Computed properties of Ta4AuC2P (P-6m2)

The starting structure is a calculated one from the Open Quantum Materials Database.

The geometry is from r2SCAN (our DFT code, 500 eV cutoff) under symmetry constraints. Values from PBEsol (our DFT code) and the machine-learned potential PET-OMat-S follow a separate relaxation.

Computing times, on virtual CPUs of a shared AMD EPYC server
Method | k-points | One run
r2SCAN (our DFT code) | 15×15×3 | 69 s on 1 CPU
PBEsol (our DFT code) | 15×15×3 | 53 s on 1 CPU
OFR2 (VASP) | 15×15×3 | not given
r2SCAN+SOC (our DFT code) | 15×15×3 | 3.1 min on 1 CPU
HSE06 (our DFT code) | 12×12×3 | 46 s on 6 CPUs
PET-OMat-S | n/a | under 1 s on 1 CPU
One run is the wall time to compute the 8-atom cell from scratch, at fixed geometry with those k-points, plus any analysis of its bands, orbitals and charges, which differs between methods.

The formation energy's elemental references include diamond-cubic C and orthorhombic P. The resistivity is only the part that phonons cause in a perfect, ordered crystal, by the Boltzmann equation with harmonic phonons and no thermal expansion. In tests, half of 74 compounds measured 1.1 to 2 times r2SCAN's value, or 1.2 to 2.1 times PBEsol's, in part from their defects. A quarter measured more, carbides often several times as much, and a few about a third less than was computed. Spin-orbit coupling is left out, and can matter with Au or Ta: in tests with Ta, W, Re, Ir and Pt, leaving it out put the resistivity 4 to 36% low. The mean over directions is the inverse of the mean conductivity, and is near a polycrystal's value.

Hexagonal, P-6m2 (No. 187), with a = 3.234 Å, c = 12.478 Å
C 2h (1/3, 2/3, 0.2641)
P 1b (0, 0, 1/2)
Ta 2i (2/3, 1/3, 0.3621), 2g (0, 0, 0.1758)
Au 1e (2/3, 1/3, 0)

Property | r2SCAN | PBEsol | PET-OMat-S
Formation energy (eV/atom) | −0.691 | −0.678 | −0.621
Volume per atom (Å³) | 14.13 | 13.89 | 14.31
Resistivity from phonons at 300 K (mean over directions), in μΩ cm | 31.5 | 28.4 | n/a
Bulk modulus (GPa) | n/a | 247 | 212

It has no band gap in r2SCAN, and the states at the Fermi level are mainly Ta d. It has none in HSE06 either.

At 0 K, r2SCAN finds no imaginary vibration in a supercell of 400 atoms.